Relaxed structures: Hf6Zr2C3N5

One point defect at a time was put into Hf6Zr2C3N5: C vacancy (site 3 of 3); N vacancy (site 1 of 5); Zr-on-Hf antisite (site 1 of 6). The perfect cell has 48 atoms. Its lattice was held, and the atoms relaxed.

Hf6Zr2C3N5 (Cm), relaxed in r2SCAN:
{"group": "Cm", "cell": {"a": 5.627, "b": 3.249, "c": 21.229, "beta": 95.07}, "sites": [["C", "2a", 0.0629, 0.5, 0.6888], ["C", "2a", 0.1854, 0, 0.556], ["C", "2a", 0.439, 0.5, 0.8171], ["Hf", "2a", 0.1235, 0, 0.3704], ["Hf", "2a", 0.1254, 0.5, 0.876], ["Hf", "2a", 0.2501, 0.5, 0.25], ["Hf", "2a", 0.2502, 0, 0.7506], ["Hf", "2a", 0.3753, 0, 0.1259], ["Hf", "2a", 0.4993, 0, 0.4982], ["N", "2a", 0.0627, 0, 0.188], ["N", "2a", 0.1892, 0.5, 0.0676], ["N", "2a", 0.3107, 0.5, 0.4314], ["N", "2a", 0.3134, 0, 0.9405], ["N", "2a", 0.437, 0, 0.3107], ["Zr", "2a", 0.0014, 0, 0.0043], ["Zr", "2a", 0.3748, 0.5, 0.6244]]}

Hf6Zr2C3N5 (Cm), relaxed in PBEsol:
{"group": "Cm", "cell": {"a": 5.591, "b": 3.228, "c": 21.083, "beta": 95.07}, "sites": [["C", "2a", 0.0629, 0.5, 0.6886], ["C", "2a", 0.1856, 0, 0.5567], ["C", "2a", 0.4388, 0.5, 0.8167], ["Hf", "2a", 0.1237, 0, 0.3709], ["Hf", "2a", 0.1254, 0.5, 0.8764], ["Hf", "2a", 0.25, 0.5, 0.2498], ["Hf", "2a", 0.2502, 0, 0.7508], ["Hf", "2a", 0.3753, 0, 0.126], ["Hf", "2a", 0.4993, 0, 0.4979], ["N", "2a", 0.0627, 0, 0.188], ["N", "2a", 0.189, 0.5, 0.0669], ["N", "2a", 0.3108, 0.5, 0.432], ["N", "2a", 0.3134, 0, 0.9405], ["N", "2a", 0.437, 0, 0.3107], ["Zr", "2a", 0.0013, 0, 0.0039], ["Zr", "2a", 0.3748, 0.5, 0.6242]]}

A neutral C vacancy (site 3 of 3) in Hf6Zr2C3N5 (Cm), 48-atom cell, relaxed in r2SCAN:
47
Lattice="-4.8729 -2.8134 0 4.8729 -2.8134 0 1.6243 0.9378 21.1463" pbc="T T T"
Zr -1.625 -2.814 0.032
Zr 1.624 -2.814 0.078
Zr 0 0 0.078
N -3.24 -1.881 1.434
N -0.01 -1.881 1.434
N 3.248 -1.865 1.434
Hf 0 -3.751 2.672
Hf -1.625 -0.938 2.672
Hf 1.624 -0.938 2.673
N -1.625 -2.814 3.964
N 1.625 -2.814 3.968
N 4.873 -2.812 3.968
Hf 1.623 -4.688 5.282
Hf 0.001 -1.875 5.282
Hf 3.249 -1.877 5.282
N -0.002 -3.751 6.574
N -1.625 -0.94 6.574
N 1.628 -0.936 6.574
Hf -1.622 -2.812 7.839
Hf 1.624 -2.813 7.835
Hf 0 -0.001 7.835
N -3.247 -1.876 9.12
N 0 -1.876 9.126
N 3.249 -1.874 9.12
Hf 0 -3.748 10.538
Hf -1.622 -0.94 10.538
Hf 1.621 -0.94 10.538
C -1.625 -2.814 11.761
C 1.626 -2.814 11.761
C 4.873 -2.812 11.761
Zr -3.248 -1.875 13.177
Zr 0.001 -1.875 13.218
Zr 3.249 -1.875 13.177
C 0 -3.756 14.59
C 3.244 -3.748 14.59
C 1.628 -0.936 14.59
Hf -1.695 -2.854 15.846
Hf 1.696 -2.854 15.846
Hf 4.874 -2.731 15.846
C -3.249 -1.876 17.267
C 3.248 -1.876 17.267
Hf -0.001 -3.841 18.593
Hf 3.17 -3.707 18.593
Hf 1.701 -0.894 18.593
N -1.632 -2.818 19.86
N 1.632 -2.818 19.859
N 4.872 -2.805 19.859

A neutral C vacancy (site 3 of 3) in Hf6Zr2C3N5 (Cm), 48-atom cell, relaxed in PBEsol:
47
Lattice="-4.842 -2.7955 0 4.842 -2.7955 0 1.614 0.9318 21.0004" pbc="T T T"
Zr -1.615 -2.796 0.028
Zr 1.614 -2.796 0.074
Zr 0 0 0.074
N -3.22 -1.869 1.408
N -0.009 -1.869 1.407
N 3.228 -1.854 1.408
Hf -0.001 -3.727 2.653
Hf -1.614 -0.932 2.653
Hf 1.614 -0.932 2.654
N -1.615 -2.796 3.938
N 1.615 -2.796 3.942
N 4.842 -2.795 3.942
Hf 1.613 -4.658 5.241
Hf 0 -1.863 5.241
Hf 3.228 -1.865 5.241
N -0.001 -3.727 6.527
N -1.615 -0.933 6.527
N 1.617 -0.93 6.527
Hf -1.612 -2.794 7.794
Hf 1.614 -2.795 7.79
Hf 0 0 7.79
N -3.226 -1.864 9.069
N 0 -1.864 9.074
N 3.228 -1.862 9.069
Hf 0 -3.725 10.458
Hf -1.612 -0.933 10.458
Hf 1.611 -0.933 10.458
C -1.615 -2.796 11.695
C 1.616 -2.796 11.695
C 4.842 -2.794 11.695
Zr -3.227 -1.864 13.084
Zr 0.001 -1.863 13.122
Zr 3.228 -1.863 13.084
C 0 -3.733 14.487
C 3.223 -3.724 14.487
C 1.619 -0.929 14.487
Hf -1.681 -2.834 15.741
Hf 1.682 -2.834 15.741
Hf 4.843 -2.717 15.741
C -3.228 -1.864 17.141
C 3.228 -1.864 17.141
Hf -0.001 -3.814 18.468
Hf 3.153 -3.685 18.468
Hf 1.687 -0.89 18.467
N -1.623 -2.8 19.724
N 1.622 -2.801 19.724
N 4.841 -2.786 19.724

A neutral N vacancy (site 1 of 5) in Hf6Zr2C3N5 (Cm), 48-atom cell, relaxed in r2SCAN:
47
Lattice="-4.8729 -2.8134 0 4.8729 -2.8134 0 1.6243 0.9378 21.1463" pbc="T T T"
Zr 0 -5.566 0.07
Zr -1.676 -2.843 0.07
Zr 1.677 -2.844 0.07
N -3.249 -1.876 1.431
N 3.248 -1.875 1.431
Hf 0 -3.804 2.691
Hf 3.203 -3.725 2.691
Hf 1.668 -0.912 2.69
N -1.626 -2.815 3.994
N 1.624 -2.814 3.993
N -0.001 0 3.993
Hf -3.249 -1.876 5.277
Hf 0 -1.876 5.259
Hf 3.248 -1.876 5.277
N -0.001 -3.738 6.575
N -1.613 -0.945 6.575
N 1.613 -0.944 6.576
Hf -1.626 -2.815 7.849
Hf 1.626 -2.816 7.848
Hf 4.872 -2.811 7.848
N -3.249 -1.876 9.128
N -0.001 -1.876 9.123
N 3.248 -1.876 9.128
Hf 0 -3.751 10.528
Hf -1.624 -0.937 10.528
Hf 1.624 -0.938 10.528
C -1.624 -2.813 11.76
C 1.624 -2.813 11.76
C 0 -0.001 11.76
Zr -3.248 -1.876 13.197
Zr 0 -1.875 13.197
Zr 3.249 -1.875 13.197
C 0 -3.751 14.563
C -1.624 -0.938 14.563
C 1.625 -0.938 14.561
Hf -1.624 -2.813 15.873
Hf 1.625 -2.812 15.873
Hf 0.001 0 15.873
C -3.248 -1.881 17.27
C 0.005 -1.873 17.268
C 3.245 -1.873 17.27
Hf 0 -3.751 18.528
Hf -1.624 -0.938 18.528
Hf 1.625 -0.938 18.543
N -1.621 -2.812 19.872
N 1.625 -2.815 19.872
N 4.872 -2.812 19.872

A neutral N vacancy (site 1 of 5) in Hf6Zr2C3N5 (Cm), 48-atom cell, relaxed in PBEsol:
47
Lattice="-4.842 -2.7955 0 4.842 -2.7955 0 1.614 0.9318 21.0004" pbc="T T T"
Zr 0 -5.517 0.058
Zr -1.678 -2.832 0.058
Zr 1.677 -2.833 0.058
N -3.228 -1.864 1.409
N 3.228 -1.864 1.409
Hf 0 -3.791 2.677
Hf 3.173 -3.695 2.677
Hf 1.669 -0.9 2.677
N -1.611 -2.794 3.957
N 1.61 -2.793 3.957
N 0 -0.005 3.957
Hf -3.228 -1.864 5.244
Hf 0 -1.864 5.221
Hf 3.228 -1.864 5.244
N 0 -3.715 6.529
N -1.604 -0.938 6.529
N 1.603 -0.938 6.529
Hf -1.615 -2.796 7.801
Hf 1.615 -2.797 7.8
Hf 4.841 -2.794 7.8
N -3.228 -1.864 9.077
N -0.001 -1.864 9.073
N 3.228 -1.864 9.077
Hf 0 -3.727 10.448
Hf -1.614 -0.932 10.448
Hf 1.614 -0.932 10.448
C -1.613 -2.795 11.693
C 1.613 -2.795 11.693
C 0 -0.001 11.693
Zr -3.228 -1.863 13.102
Zr 0 -1.864 13.103
Zr 3.228 -1.864 13.102
C 0 -3.727 14.459
C -1.614 -0.932 14.459
C 1.614 -0.932 14.458
Hf -1.614 -2.796 15.767
Hf 1.614 -2.795 15.767
Hf 0.001 0 15.767
C -3.228 -1.868 17.143
C 0.004 -1.861 17.142
C 3.224 -1.861 17.143
Hf 0 -3.727 18.402
Hf -1.614 -0.932 18.402
Hf 1.614 -0.932 18.426
N -1.615 -2.796 19.74
N 1.615 -2.793 19.74
N 0.002 -0.001 19.74

A neutral Zr-on-Hf antisite (site 1 of 6) in Hf6Zr2C3N5 (Cm), 48-atom cell, relaxed in r2SCAN:
48
Lattice="-4.8729 -2.8134 0 4.8729 -2.8134 0 1.6243 0.9378 21.1463" pbc="T T T"
Zr -1.618 -2.818 0.088
Zr 1.618 -2.817 0.087
Zr 4.872 -2.805 0.088
N -3.212 -1.896 1.406
N 3.212 -1.896 1.406
N 0 -1.833 1.406
Zr 0 -3.751 2.649
Hf -1.624 -0.937 2.671
Hf 1.625 -0.938 2.671
N -1.653 -2.797 3.993
N 1.653 -2.797 3.993
N 0 -0.033 3.993
Hf 1.611 -4.681 5.287
Hf 0 -1.891 5.287
Hf 3.261 -1.869 5.287
N 0 -3.751 6.58
N -1.625 -0.938 6.573
N 1.624 -0.938 6.573
Hf -1.617 -2.818 7.84
Hf 1.617 -2.818 7.84
Hf 4.873 -2.805 7.84
N 1.623 -4.689 9.127
N -0.001 -1.877 9.127
N 3.249 -1.876 9.127
Hf 0 -3.751 10.542
Hf -1.624 -0.938 10.535
Hf 1.625 -0.938 10.535
C -1.624 -2.814 11.758
C 1.624 -2.814 11.758
C 0 0 11.758
Zr -3.249 -1.876 13.204
Zr 0 -1.875 13.204
Zr 3.248 -1.876 13.204
C 0 -3.751 14.565
C -1.624 -0.938 14.564
C 1.624 -0.938 14.564
Hf -1.624 -2.813 15.871
Hf 1.625 -2.813 15.871
Hf 0 0 15.871
C -3.248 -1.875 17.277
C 0.001 -1.876 17.277
C 3.249 -1.875 17.277
Hf -0.001 -3.752 18.52
Hf -1.623 -0.938 18.52
Hf 1.624 -0.936 18.52
N -1.624 -2.813 19.887
N 1.625 -2.813 19.883
N 0.001 0 19.887

A neutral Zr-on-Hf antisite (site 1 of 6) in Hf6Zr2C3N5 (Cm), 48-atom cell, relaxed in PBEsol:
48
Lattice="-4.842 -2.7955 0 4.842 -2.7955 0 1.614 0.9318 21.0004" pbc="T T T"
Zr -1.61 -2.798 0.079
Zr 1.61 -2.798 0.078
Zr 4.842 -2.791 0.079
N -3.202 -1.879 1.387
N 3.202 -1.879 1.387
N 0 -1.834 1.387
Zr 0 -3.727 2.64
Hf -1.614 -0.931 2.65
Hf 1.615 -0.932 2.65
N -1.637 -2.782 3.963
N 1.637 -2.782 3.963
N 0 -0.026 3.963
Hf 1.605 -4.654 5.246
Hf 0 -1.874 5.246
Hf 3.236 -1.859 5.247
N 0 -3.728 6.532
N -1.614 -0.932 6.528
N 1.614 -0.932 6.528
Hf -1.61 -2.798 7.795
Hf 1.61 -2.798 7.795
Hf 4.842 -2.791 7.795
N 1.613 -4.659 9.076
N -0.001 -1.865 9.076
N 3.228 -1.864 9.076
Hf 0 -3.727 10.46
Hf -1.614 -0.932 10.456
Hf 1.614 -0.932 10.456
C -1.614 -2.796 11.692
C 1.614 -2.796 11.692
C 0 0 11.692
Zr -3.228 -1.864 13.11
Zr 0 -1.864 13.11
Zr 3.228 -1.864 13.11
C 0 -3.727 14.461
C -1.614 -0.932 14.46
C 1.614 -0.932 14.46
Hf -1.614 -2.795 15.766
Hf 1.614 -2.795 15.766
Hf 0 0 15.766
C -3.228 -1.863 17.148
C 0.001 -1.864 17.148
C 3.228 -1.864 17.148
Hf -0.001 -3.728 18.4
Hf -1.613 -0.932 18.4
Hf 1.614 -0.931 18.4
N -1.613 -2.795 19.748
N 1.615 -2.795 19.746
N 0.001 0 19.748
